Relaxed structures: TiCo2

In TiCo2, one Co atom in 16 was replaced by Nb, Hf or Ta. All runs used one cell of 24 atoms, in which the atoms and the lattice relaxed.

TiCo2 (Fd-3m), relaxed in N12 (VASP):
{"group": "Fd-3m", "origin": 2, "cell": {"a": 6.558}, "sites": [["Co", "16d", 0, 0, 0.5], ["Ti", "8a", 0.125, 0.125, 0.125]]}

Nb substituting for Co in TiCo2 (Fd-3m), 1 in 16, relaxed in r2SCAN (our DFT code):
{"group": "R-3m", "cell": {"a": 9.448, "c": 11.44}, "sites": [["Co", "9d", 0, 0.5, 0.5], ["Co", "18f", 0, 0.249, 0], ["Co", "18h", 0.0858, 0.1716, 0.6685], ["Nb", "3b", 0, 0, 0.5], ["Ti", "6c", 0, 0, 0.1224], ["Ti", "18h", 0.0145, 0.5073, 0.8744]]}

Nb substituting for Co in TiCo2 (Fd-3m), 1 in 16, relaxed in PBEsol (our DFT code):
{"group": "R-3m", "cell": {"a": 9.398, "c": 11.413}, "sites": [["Co", "9d", 0, 0.5, 0.5], ["Co", "18f", 0, 0.249, 0], ["Co", "18h", 0.0855, 0.1709, 0.6691], ["Nb", "3b", 0, 0, 0.5], ["Ti", "6c", 0, 0, 0.1225], ["Ti", "18h", 0.0139, 0.5069, 0.8745]]}

Nb substituting for Co in TiCo2 (Fd-3m), 1 in 16, relaxed in N12 (VASP):
{"group": "R-3m", "cell": {"a": 9.416, "c": 11.411}, "sites": [["Co", "9d", 0, 0.5, 0.5], ["Co", "18f", 0, 0.2491, 0], ["Co", "18h", 0.0858, 0.1715, 0.6682], ["Nb", "3b", 0, 0, 0.5], ["Ti", "6c", 0, 0, 0.1227], ["Ti", "18h", 0.0163, 0.5081, 0.8738]]}

Nb substituting for Co in TiCo2 (Fd-3m), 1 in 16, relaxed in r2SCAN+rVV10 (our DFT code):
{"group": "R-3m", "cell": {"a": 9.422, "c": 11.411}, "sites": [["Co", "9d", 0, 0.5, 0.5], ["Co", "18f", 0, 0.249, 0], ["Co", "18h", 0.0858, 0.1716, 0.6686], ["Nb", "3b", 0, 0, 0.5], ["Ti", "6c", 0, 0, 0.1224], ["Ti", "18h", 0.0144, 0.5072, 0.8744]]}

Nb substituting for Co in TiCo2 (Fd-3m), 1 in 16, relaxed in HSE06 (our DFT code):
{"group": "R-3m", "cell": {"a": 9.448, "c": 11.297}, "sites": [["Co", "9d", 0, 0.5, 0.5], ["Co", "18f", 0, 0.2491, 0], ["Co", "18h", 0.0863, 0.1727, 0.6655], ["Nb", "3b", 0, 0, 0.5], ["Ti", "6c", 0, 0, 0.1203], ["Ti", "18h", 0.018, 0.509, 0.8737]]}

Hf substituting for Co in TiCo2 (Fd-3m), 1 in 16, relaxed in r2SCAN (our DFT code):
{"group": "R-3m", "cell": {"a": 9.473, "c": 11.48}, "sites": [["Co", "9d", 0, 0.5, 0.5], ["Co", "18f", 0, 0.2495, 0], ["Co", "18h", 0.0859, 0.1718, 0.6721], ["Hf", "3b", 0, 0, 0.5], ["Ti", "6c", 0, 0, 0.1211], ["Ti", "18h", 0.0163, 0.5081, 0.8744]]}

Hf substituting for Co in TiCo2 (Fd-3m), 1 in 16, relaxed in PBEsol (our DFT code):
{"group": "R-3m", "cell": {"a": 9.423, "c": 11.452}, "sites": [["Co", "9d", 0, 0.5, 0.5], ["Co", "18f", 0, 0.2495, 0], ["Co", "18h", 0.0855, 0.1711, 0.6726], ["Hf", "3b", 0, 0, 0.5], ["Ti", "6c", 0, 0, 0.1212], ["Ti", "18h", 0.0159, 0.508, 0.8745]]}

Hf substituting for Co in TiCo2 (Fd-3m), 1 in 16, relaxed in N12 (VASP):
{"group": "R-3m", "cell": {"a": 9.443, "c": 11.442}, "sites": [["Co", "9d", 0, 0.5, 0.5], ["Co", "18f", 0, 0.2498, 0], ["Co", "18h", 0.0857, 0.1714, 0.6718], ["Hf", "3b", 0, 0, 0.5], ["Ti", "6c", 0, 0, 0.1204], ["Ti", "18h", 0.0186, 0.5093, 0.8734]]}

Hf substituting for Co in TiCo2 (Fd-3m), 1 in 16, relaxed in r2SCAN+rVV10 (our DFT code):
{"group": "R-3m", "cell": {"a": 9.445, "c": 11.449}, "sites": [["Co", "9d", 0, 0.5, 0.5], ["Co", "18f", 0, 0.2495, 0], ["Co", "18h", 0.0859, 0.1718, 0.6721], ["Hf", "3b", 0, 0, 0.5], ["Ti", "6c", 0, 0, 0.1212], ["Ti", "18h", 0.016, 0.508, 0.8744]]}

Hf substituting for Co in TiCo2 (Fd-3m), 1 in 16, relaxed in HSE06 (our DFT code):
{"group": "R-3m", "cell": {"a": 9.474, "c": 11.351}, "sites": [["Co", "9d", 0, 0.5, 0.5], ["Co", "18f", 0, 0.2499, 0], ["Co", "18h", 0.0866, 0.1733, 0.6703], ["Hf", "3b", 0, 0, 0.5], ["Ti", "6c", 0, 0, 0.1195], ["Ti", "18h", 0.0199, 0.5099, 0.8739]]}

Ta substituting for Co in TiCo2 (Fd-3m), 1 in 16, relaxed in r2SCAN (our DFT code):
{"group": "R-3m", "cell": {"a": 9.449, "c": 11.449}, "sites": [["Co", "9d", 0, 0.5, 0.5], ["Co", "18f", 0, 0.2489, 0], ["Co", "18h", 0.086, 0.172, 0.6687], ["Ta", "3b", 0, 0, 0.5], ["Ti", "6c", 0, 0, 0.1225], ["Ti", "18h", 0.0139, 0.5069, 0.8743]]}

Ta substituting for Co in TiCo2 (Fd-3m), 1 in 16, relaxed in PBEsol (our DFT code):
{"group": "R-3m", "cell": {"a": 9.401, "c": 11.421}, "sites": [["Co", "9d", 0, 0.5, 0.5], ["Co", "18f", 0, 0.2489, 0], ["Co", "18h", 0.0856, 0.1712, 0.6695], ["Ta", "3b", 0, 0, 0.5], ["Ti", "6c", 0, 0, 0.1225], ["Ti", "18h", 0.0134, 0.5067, 0.8744]]}

Ta substituting for Co in TiCo2 (Fd-3m), 1 in 16, relaxed in N12 (VASP):
{"group": "R-3m", "cell": {"a": 9.418, "c": 11.418}, "sites": [["Co", "9d", 0, 0.5, 0.5], ["Co", "18f", 0, 0.249, 0], ["Co", "18h", 0.086, 0.1719, 0.6683], ["Ta", "3b", 0, 0, 0.5], ["Ti", "6c", 0, 0, 0.1228], ["Ti", "18h", 0.0156, 0.5078, 0.8738]]}

Ta substituting for Co in TiCo2 (Fd-3m), 1 in 16, relaxed in r2SCAN+rVV10 (our DFT code):
{"group": "R-3m", "cell": {"a": 9.423, "c": 11.419}, "sites": [["Co", "9d", 0, 0.5, 0.5], ["Co", "18f", 0, 0.2489, 0], ["Co", "18h", 0.086, 0.1719, 0.6688], ["Ta", "3b", 0, 0, 0.5], ["Ti", "6c", 0, 0, 0.1225], ["Ti", "18h", 0.0137, 0.5069, 0.8744]]}

Ta substituting for Co in TiCo2 (Fd-3m), 1 in 16, relaxed in HSE06 (our DFT code):
{"group": "R-3m", "cell": {"a": 9.443, "c": 11.332}, "sites": [["Co", "9d", 0, 0.5, 0.5], ["Co", "18f", 0, 0.2492, 0], ["Co", "18h", 0.0867, 0.1735, 0.6662], ["Ta", "3b", 0, 0, 0.5], ["Ti", "6c", 0, 0, 0.1203], ["Ti", "18h", 0.0174, 0.5087, 0.8737]]}
